Relaxed structures: NbMoS2Se2

In a sheet of NbMoS2Se2, a fraction x of the Mo atoms was replaced by Ta. Every composition used one cell of 12 atoms with 2 of these sites, and the atoms and the in-plane lattice relaxed.

A sheet of Nb2TaMoS4Se4, relaxed in PBE (VASP):
12
Lattice="5.8315 3.3778 0 -5.8315 3.3778 0 0 0 16.4614" pbc="T T F"
Se -1.921 3.378 6.494
Se 3.896 3.378 6.491
S 0.96 1.714 6.772
S 0.96 5.041 6.772
Nb -2.881 1.699 8.242
Ta 5.808 3.378 8.244
Nb -2.881 5.057 8.242
Mo -0.039 3.378 8.259
S -1.93 3.378 9.764
S 3.889 3.378 9.761
Se 0.959 1.711 9.958
Se 0.959 5.045 9.958

A sheet of NbTaS2Se2, relaxed in PBE (VASP):
12
Lattice="5.8964 3.4057 0 -5.8964 3.4057 0 0 0 16.4717" pbc="T T F"
Se -1.969 3.406 6.494
Se 3.928 3.406 6.494
S 0.982 1.703 6.772
S 0.982 5.109 6.772
Nb -2.908 1.703 8.25
Nb -2.908 5.109 8.25
Ta -0.039 3.406 8.252
Ta 5.858 3.406 8.252
S -1.964 3.406 9.772
S 3.932 3.406 9.772
Se 0.986 1.703 9.97
Se 0.986 5.109 9.97
